Relaxed structures: Ni6CuGe

In Ni6CuGe, one Ni atom in 18 (site 1 of 2) was replaced by Fe or Pt. All runs used one cell of 24 atoms, in which the atoms and the lattice relaxed.

Fe substituting for Ni (site 1 of 2) in Ni6CuGe (P-6m2), 1 in 18, spin-polarized, relaxed in PBEsol:
24
Lattice="2.4731 -4.3073 -4.0455 -4.9668 -0.0119 -4.0455 2.493 4.3179 -4.0446" pbc="T T T"
Ni -0.03 -1.427 -10.103
Fe -1.191 -2.192 -8.091
Ni -2.454 -0.027 -8.084
Cu 0.016 0.013 -8.087
Ni 2.495 0.031 -8.11
Ni -1.253 2.129 -8.071
Ni -1.273 -3.581 -6.079
Ni 1.223 -3.581 -6.076
Ni -0.031 -1.433 -6.074
Ge 2.445 -1.404 -6.131
Ni -1.255 0.718 -6.06
Ni 1.241 0.725 -6.062
Ni 3.718 0.732 -6.068
Ge 0.003 2.877 -6.068
Ge -2.529 -1.428 -6.005
Ni 1.269 -2.169 -4.052
Ni -1.247 2.144 -4.058
Ni 1.283 2.133 -4.05
Ni -1.206 -2.179 -4.04
Ni -2.481 0.007 -4.032
Cu 0.014 -0.009 -4.045
Cu 2.49 4.297 -4.048
Ni -0.008 -1.438 -2.028
Ni 1.225 0.742 -2.016

Pt substituting for Ni (site 1 of 2) in Ni6CuGe (P-6m2), 1 in 18, spin-polarized, relaxed in PBEsol:
24
Lattice="2.5186 -4.3319 -4.0663 -5.0109 0.0152 -4.0663 2.4941 4.3199 -4.0686" pbc="T T T"
Ni -1.244 0.722 -10.168
Ni 1.275 0.694 -10.135
Pt -1.247 -2.157 -8.133
Cu 0.023 0.038 -8.131
Ni 2.51 0.028 -8.137
Ni -1.285 2.149 -8.132
Ni 1.257 2.156 -8.13
Ge 2.485 -1.423 -6.159
Ni 0.038 -1.434 -6.066
Ni -1.249 0.707 -6.109
Ni 1.255 0.73 -6.101
Ni -2.479 2.886 -6.134
Ge 0.001 2.881 -6.101
Ni 2.491 2.87 -6.102
Ge -2.534 -1.423 -6.041
Ni 1.184 -2.172 -4.052
Ni -2.484 -0.003 -4.051
Cu -0.008 0.006 -4.067
Ni 2.474 0.063 -4.082
Ni -1.238 2.155 -4.083
Ni 1.257 2.155 -4.073
Cu 2.474 4.283 -4.071
Ni 1.262 0.687 -2.068
Ni -1.235 0.73 -2.026
